Relaxed structures: LaSbP2

The amount of Ba in LaSbP2 was varied, by putting it in place of one La atom in cells of 36, 24 and 16 atoms. In each cell the atoms and the lattice relaxed.

LaSbP2 (Cm), relaxed in GAM (VASP):
{"group": "Cm", "cell": {"a": 11.467, "b": 4.003, "c": 4.464, "beta": 90.67}, "sites": [["La", "2a", 0.4951, 0.5, 0.9946], ["P", "2a", 0.2232, 0.5, 0.9402], ["P", "2a", 0.4533, 0, 0.497], ["Sb", "2a", 0.2423, 0, 0.5668]]}

LaSbP2 (Cm), relaxed in r2SCAN+D3(BJ) (our DFT code):
{"group": "Cm", "cell": {"a": 11.278, "b": 3.983, "c": 4.321, "beta": 91.65}, "sites": [["La", "2a", 0.0012, 0, 0.0003], ["P", "2a", 0.2215, 0.5, 0.9529], ["P", "2a", 0.4537, 0, 0.4976], ["Sb", "2a", 0.2375, 0, 0.5478]]}

LaSbP2 (Cm), relaxed in HSE06 (our DFT code):
{"group": "Cm", "cell": {"a": 11.292, "b": 3.988, "c": 4.318, "beta": 91.47}, "sites": [["La", "2a", 0.0017, 0, 0.0018], ["P", "2a", 0.221, 0.5, 0.9505], ["P", "2a", 0.4539, 0, 0.4994], ["Sb", "2a", 0.2373, 0, 0.5468]]}

Ba substituting for La in LaSbP2 (Cm), 11.1% Ba, relaxed in r2SCAN (our DFT code):
36
Lattice="-5.8345 5.9735 4.4074 -5.8345 -5.9735 4.4074 5.5442 -5.9735 8.8149" pbc="T T T"
P -0.628 -2.06 2.095
Sb -3.058 -2 2.427
Sb -3.058 2 2.427
P -3.292 -3.975 4.192
P -3.398 0 4.167
La -0.094 -3.962 4.393
Ba -0.143 0 4.399
P -6.462 -3.913 6.502
P -0.654 -5.973 6.583
P -6.408 0 6.612
P -0.661 -2.05 6.688
Sb 2.609 -3.981 6.838
Sb -3.104 -5.973 6.884
Sb -3.106 -2 6.864
Sb -8.861 0 6.853
Sb -3.106 2 6.864
P -3.35 -7.99 8.609
P 2.367 -5.973 8.59
P -3.35 -3.957 8.609
P -9.127 -1.998 8.6
P -3.398 0 8.609
La -0.18 -7.95 8.821
La -0.18 -3.997 8.821
La -5.929 -2.011 8.8
La -11.664 0 8.81
P -0.769 -9.958 11.008
P -0.806 -5.973 10.998
P -0.769 -1.989 11.008
P -6.495 -3.923 11.096
Sb -3.257 -5.973 11.237
Sb -3.226 -1.992 11.245
P -3.488 -7.956 12.997
P -3.488 -3.991 12.997
La -0.311 -7.946 13.189
La -6.025 -5.973 13.219
La -0.311 -4.001 13.189

Ba substituting for La in LaSbP2 (Cm), 11.1% Ba, relaxed in PBEsol (our DFT code):
36
Lattice="-5.687 5.9208 4.3226 -5.687 -5.9208 4.3226 5.3932 -5.9208 8.631" pbc="T T T"
P -0.563 -2.038 2.056
Sb -2.998 -1.981 2.348
Sb -2.998 1.981 2.348
P -3.353 0 4.147
P -3.243 -3.939 4.157
Ba -0.159 0 4.306
P -0.592 -5.921 6.448
P -6.25 -3.883 6.378
P -0.606 -2.032 6.545
P -6.203 0 6.476
Sb -3.049 -5.921 6.711
Sb 2.514 -3.949 6.652
Sb -3.058 -1.982 6.672
Sb -8.66 0 6.671
Sb -3.058 1.982 6.672
P -3.298 -7.921 8.48
P 2.276 -5.921 8.458
P -3.298 -3.921 8.48
P -8.93 -1.981 8.48
P -3.351 0 8.477
La -0.167 -7.877 8.645
La -0.167 -3.964 8.645
La -5.77 -1.989 8.627
La -11.351 0 8.637
La -5.77 1.989 8.627
P -0.712 -9.87 10.781
P -0.752 -5.921 10.774
P -0.712 -1.972 10.781
P -6.293 -3.888 10.868
Sb -3.21 -5.921 10.964
Sb -3.174 -1.972 10.975
P -3.445 -7.884 12.781
P -3.445 -3.957 12.781
La -0.308 -7.878 12.921
La -0.308 -3.964 12.921
La -5.874 -5.921 12.957

Ba substituting for La in LaSbP2 (Cm), 11.1% Ba, relaxed in GAM (VASP):
36
Lattice="-5.869 5.9764 4.4692 -5.869 -5.9764 4.4692 5.7014 -5.9764 9.1034" pbc="T T T"
P -0.633 -2.066 2.133
Sb -3.037 -2.005 2.52
Sb -3.037 2.005 2.52
P -3.275 -3.976 4.22
P -3.385 0 4.17
La -0.135 -3.963 4.473
Ba -0.112 0 4.513
P -6.502 -3.91 6.602
P -0.599 -5.976 6.741
P -6.43 0 6.732
P -0.6 -2.055 6.87
Sb -8.857 0 7.034
Sb -3.016 -5.976 7.093
Sb 2.761 -3.983 7.131
Sb -3.017 -2.001 7.108
Sb -3.017 2.001 7.108
P -9.144 -2.001 8.689
P -3.294 -7.987 8.757
P 2.486 -5.976 8.8
P -3.294 -3.966 8.757
P -3.331 0 8.768
La -6.004 -2.014 8.942
La -0.182 -7.958 9.023
La -0.182 -3.995 9.023
La -0.182 0 9.021
La 5.617 -5.976 9.074
P -0.681 -9.964 11.296
P -0.708 -5.976 11.282
P -6.469 -3.922 11.339
P -0.681 -1.989 11.296
Sb -3.128 -5.976 11.597
Sb -3.108 -1.993 11.6
P -3.387 -7.961 13.269
P -3.387 -3.992 13.269
La -0.252 -7.949 13.513
La -0.252 -4.004 13.513

Ba substituting for La in LaSbP2 (Cm), 11.1% Ba, relaxed in r2SCAN+D3(BJ) (our DFT code):
36
Lattice="-5.7943 5.9427 4.3787 -5.7943 -5.9427 4.3787 5.486 -5.9427 8.731" pbc="T T T"
P -0.621 -2.048 2.078
Sb -3.042 -1.989 2.405
Sb -3.042 1.989 2.405
P -3.274 -3.955 4.173
P -3.378 0 4.154
La -0.093 -3.942 4.358
Ba -0.148 0 4.361
P -0.657 -5.943 6.526
P -6.415 -3.895 6.457
P -0.665 -2.039 6.627
P -6.365 0 6.562
Sb -3.098 -5.943 6.82
Sb 2.57 -3.961 6.766
Sb -3.101 -1.989 6.795
Sb -8.808 0 6.796
Sb -3.101 1.989 6.795
P -3.339 -7.948 8.55
P 2.334 -5.943 8.523
P -3.339 -3.937 8.55
P -3.387 0 8.55
P -9.069 -1.988 8.552
La -0.184 -7.909 8.748
La -0.184 -3.977 8.748
La -5.887 -2.001 8.737
La -11.574 0 8.754
P -0.777 -9.907 10.912
P -0.814 -5.943 10.903
P -0.777 -1.978 10.912
P -6.459 -3.904 11.005
Sb -3.255 -5.943 11.135
Sb -3.224 -1.982 11.144
P -3.483 -7.915 12.902
P -3.483 -3.971 12.902
La -0.321 -7.906 13.079
La -5.991 -5.943 13.116
La -0.321 -3.98 13.079

Ba substituting for La in LaSbP2 (Cm), 11.1% Ba, relaxed in HSE06 (our DFT code):
36
Lattice="-5.7993 5.945 4.3848 -5.7993 -5.945 4.3848 5.5034 -5.945 8.7601" pbc="T T T"
P -0.617 -2.048 2.095
Sb -3.043 -1.996 2.402
Sb -3.043 1.996 2.402
P -3.391 0 4.137
P -3.279 -3.951 4.162
La -5.783 -5.945 4.391
La -0.086 -3.944 4.379
Ba -0.155 0 4.378
P -6.416 -3.897 6.479
P -0.651 -5.945 6.556
P -6.363 0 6.586
P -0.647 -2.034 6.657
Sb -3.1 -5.945 6.835
Sb 2.583 -3.965 6.786
Sb -3.087 -1.987 6.812
Sb -8.81 0 6.806
Sb -3.087 1.987 6.812
P 2.341 -5.945 8.53
P -9.078 -1.994 8.547
P -3.346 -7.948 8.55
P -3.346 -3.942 8.55
P -3.387 0 8.552
La -0.18 -7.913 8.78
La -0.18 -3.977 8.78
La -5.885 -2.001 8.764
P -0.8 -5.945 10.946
P -0.764 -9.911 10.955
P -6.447 -3.911 11.042
P -0.764 -1.979 10.955
Sb -3.244 -5.945 11.158
Sb -3.216 -1.98 11.171
P -3.486 -7.919 12.915
P -3.486 -3.971 12.915
La -0.312 -7.909 13.123
La -0.312 -3.981 13.123
La -5.986 -5.945 13.157

Ba substituting for La in LaSbP2 (Cm), 16.7% Ba, relaxed in r2SCAN (our DFT code):
24
Lattice="0.1863 0 -8.8813 5.6704 -5.9626 4.446 -5.6704 -5.9626 -4.446" pbc="T T T"
La -5.483 -5.963 -13.325
Sb -2.778 -5.963 -10.863
P -2.992 -7.964 -9.128
P -2.992 -3.961 -9.128
P -0.444 -9.864 -6.762
P -0.444 -2.061 -6.762
P -0.373 -5.963 -6.635
Sb 2.945 -7.958 -6.398
Sb -2.827 -5.963 -6.382
Sb 2.945 -3.967 -6.398
P 2.65 -5.963 -4.65
P -3.111 -7.963 -4.649
P -3.111 -3.962 -4.649
La 0.099 -7.973 -4.457
La 0.099 -3.953 -4.457
P -0.515 -5.963 -2.282
P -0.464 -9.883 -2.148
P -0.464 -2.043 -2.148
Sb 2.793 -7.961 -1.988
Sb 2.793 -3.965 -1.988
P 2.455 -5.963 -0.259
La -0.017 -7.915 -0.021
Ba 5.721 -5.963 0
La -0.017 -4.011 -0.021

Ba substituting for La in LaSbP2 (Cm), 16.7% Ba, relaxed in PBEsol (our DFT code):
24
Lattice="0.2138 0 -8.6758 5.5051 -5.9181 4.3221 -5.5051 -5.9181 -4.3221" pbc="T T T"
Sb -2.685 -5.918 -10.644
P -2.897 -7.905 -8.861
P -2.897 -3.931 -8.861
P -0.364 -9.792 -6.605
P -0.364 -2.045 -6.605
P -0.301 -5.918 -6.49
Sb 2.857 -7.897 -6.307
Sb -2.766 -5.918 -6.275
Sb 2.857 -3.939 -6.307
P -3.039 -7.902 -4.483
P 2.572 -5.918 -4.496
P -3.039 -3.934 -4.483
La 0.125 -7.908 -4.351
La 0.125 -3.928 -4.351
La -5.495 -5.918 -4.322
P -0.439 -5.918 -2.224
P -0.406 -9.809 -2.104
P -0.406 -2.028 -2.104
Sb 2.697 -7.895 -1.996
Sb 2.697 -3.941 -1.996
P 2.372 -5.918 -0.21
La 0.003 -7.853 -0.015
Ba 5.56 -5.918 -0.024
La 0.003 -3.983 -0.015

Ba substituting for La in LaSbP2 (Cm), 16.7% Ba, relaxed in GAM (VASP):
24
Lattice="0.0874 0 -9.0979 5.8126 -5.9734 4.6205 -5.8126 -5.9734 -4.6205" pbc="T T T"
Sb -2.871 -5.973 -11.096
P -3.133 -7.973 -9.428
P -3.133 -3.974 -9.428
La -0.018 -7.93 -9.155
La -0.018 -4.016 -9.155
P -0.543 -9.878 -6.945
P -0.543 -2.068 -6.945
P -0.455 -5.973 -6.799
Sb -2.88 -5.973 -6.49
Sb 2.987 -7.971 -6.432
Sb 2.987 -3.976 -6.432
P -3.19 -7.978 -4.849
P 2.657 -5.973 -4.774
P -3.19 -3.969 -4.849
La -0.041 -7.989 -4.606
La -0.041 -3.958 -4.606
La 5.815 -5.973 -4.496
P -0.545 -5.973 -2.362
P -0.496 -9.896 -2.196
P -0.496 -2.051 -2.196
Sb 2.865 -7.979 -1.934
Sb 2.865 -3.968 -1.934
P 2.503 -5.973 -0.296
Ba 5.797 -5.973 0.061

Ba substituting for La in LaSbP2 (Cm), 16.7% Ba, relaxed in r2SCAN+D3(BJ) (our DFT code):
24
Lattice="0.203 0 -8.8076 5.6141 -5.9298 4.3972 -5.6141 -5.9298 -4.3972" pbc="T T T"
Sb -2.742 -5.93 -10.776
P -2.948 -7.919 -9.036
P -2.948 -3.94 -9.036
P -0.423 -9.811 -6.706
P -0.423 -2.049 -6.706
P -0.356 -5.93 -6.583
Sb 2.923 -7.913 -6.364
Sb 2.923 -3.947 -6.364
Sb -2.801 -5.93 -6.336
P -3.077 -7.919 -4.593
P 2.637 -5.93 -4.607
P -3.077 -3.94 -4.593
La 0.115 -7.929 -4.417
La -5.605 -5.93 -4.394
La 0.115 -3.93 -4.417
P -0.503 -5.93 -2.264
P -0.456 -9.829 -2.134
P -0.456 -2.03 -2.134
Sb 2.765 -7.914 -1.984
Sb 2.765 -3.945 -1.984
P 2.439 -5.93 -0.245
La -0.007 -7.87 -0.018
Ba 5.677 -5.93 -0.012
La -0.007 -3.989 -0.018

Ba substituting for La in LaSbP2 (Cm), 16.7% Ba, relaxed in HSE06 (our DFT code):
24
Lattice="0.2005 0 -8.8206 5.6311 -5.9293 4.4057 -5.6311 -5.9293 -4.4057" pbc="T T T"
La -5.418 -5.929 -13.208
Sb -2.755 -5.929 -10.795
P -2.969 -7.92 -9.069
P -2.969 -3.938 -9.069
La 0.195 -7.872 -8.823
La 0.195 -3.986 -8.823
P -0.424 -9.811 -6.698
P -0.424 -2.047 -6.698
P -0.349 -5.929 -6.574
Sb 2.932 -7.913 -6.377
Sb -2.802 -5.929 -6.359
Sb 2.932 -3.945 -6.377
P -3.09 -7.917 -4.631
P 2.636 -5.929 -4.633
P -3.09 -3.941 -4.631
La 0.115 -7.927 -4.408
La 0.115 -3.931 -4.408
P -0.506 -5.929 -2.245
P -0.454 -9.831 -2.119
P -0.454 -2.027 -2.119
Sb 2.772 -7.915 -2.002
Sb 2.772 -3.944 -2.002
P 2.442 -5.929 -0.278
Ba 5.684 -5.929 0.002

Ba substituting for La in LaSbP2 (Cm), 25% Ba, relaxed in r2SCAN (our DFT code):
16
Lattice="5.7023 1.9838 4.4706 -5.8875 1.9835 4.4574 -0.0003 -7.9597 0.0117" pbc="T T T"
La -0.013 0.006 0.038
P -0.632 -5.89 2.155
P -0.607 -2.072 2.156
Sb -3.075 -5.979 2.483
Sb 2.81 -4.005 2.497
Sb -3.042 -2.02 2.497
Sb 2.742 0.003 2.518
P -3.311 -3.987 4.25
P 2.524 -2.036 4.206
P -3.412 -0.002 4.22
P 2.487 -5.915 4.26
La -0.088 -3.986 4.446
Ba -0.135 0.003 4.466
P -0.624 -2.087 6.749
P -0.705 2.068 6.758
La -0.209 -0.008 8.861

Ba substituting for La in LaSbP2 (Cm), 25% Ba, relaxed in PBEsol (our DFT code):
16
Lattice="5.5268 1.9719 4.3453 -5.7442 1.9665 4.3831 -0.0039 -7.9026 0.0118" pbc="T T T"
La 0 0.014 0.039
P -0.593 -5.841 2.103
P -0.551 -2.055 2.103
Sb -3.044 -5.947 2.404
Sb 2.68 -3.98 2.397
Sb -2.995 -2.007 2.416
Sb 2.629 -0.009 2.412
P 2.385 -5.882 4.201
P -3.262 -3.96 4.211
P 2.418 -2.019 4.151
P -3.361 0 4.193
La -0.092 -3.954 4.346
Ba -0.162 0.007 4.356
P -0.603 -2.067 6.589
P -0.666 2.054 6.599
La -0.217 -0.008 8.662

Ba substituting for La in LaSbP2 (Cm), 25% Ba, relaxed in GAM (VASP):
16
Lattice="5.8867 1.9994 4.6733 -5.9395 1.9869 4.4884 -0.0085 -7.9778 0.003" pbc="T T T"
P -0.624 -5.911 2.186
P -0.615 -2.076 2.19
Sb -3.03 -5.978 2.584
Sb -3.016 -2.013 2.6
Sb 2.984 -3.999 2.7
Sb 2.934 0.023 2.709
P -3.402 -0.001 4.226
P -3.304 -3.996 4.265
P 2.648 -2.031 4.319
P 2.602 -5.925 4.359
La -0.164 -3.995 4.484
La 5.75 -1.988 4.569
Ba -0.072 -0.001 4.562
La 5.769 1.994 4.66
P -0.539 -2.088 6.916
P -0.605 2.075 6.921

Ba substituting for La in LaSbP2 (Cm), 25% Ba, relaxed in r2SCAN+D3(BJ) (our DFT code):
16
Lattice="5.6414 1.9732 4.418 -5.8465 1.9727 4.4331 -0.0005 -7.9169 0.0117" pbc="T T T"
La -0.006 0.007 0.04
P -0.63 -5.858 2.136
P -0.601 -2.06 2.138
Sb -3.064 -5.949 2.463
Sb 2.766 -3.984 2.457
Sb -3.029 -2.007 2.473
Sb 2.702 0 2.478
P 2.454 -5.887 4.227
P -3.294 -3.965 4.232
P 2.49 -2.024 4.174
P -3.391 -0.001 4.207
La -0.09 -3.964 4.411
Ba -0.141 0.004 4.426
P -0.635 -2.074 6.687
P -0.711 2.055 6.695
La -0.216 -0.008 8.786

Ba substituting for La in LaSbP2 (Cm), 25% Ba, relaxed in HSE06 (our DFT code):
16
Lattice="5.6607 1.967 4.4399 -5.8587 1.9723 4.4424 0.0035 -7.9049 0.0123" pbc="T T T"
La -0.004 0.005 0.045
P -0.631 -5.851 2.153
P -0.599 -2.054 2.158
Sb -3.069 -5.933 2.467
Sb 2.787 -3.982 2.468
Sb -3.031 -2.003 2.477
Sb 2.71 -0.004 2.49
P 2.466 -5.882 4.226
P -3.3 -3.955 4.23
P 2.503 -2.024 4.177
P -3.401 0.004 4.198
La -0.076 -3.959 4.436
Ba -0.139 0.003 4.448
P -0.623 -2.067 6.72
P -0.712 2.049 6.729
La -0.205 -0.01 8.829
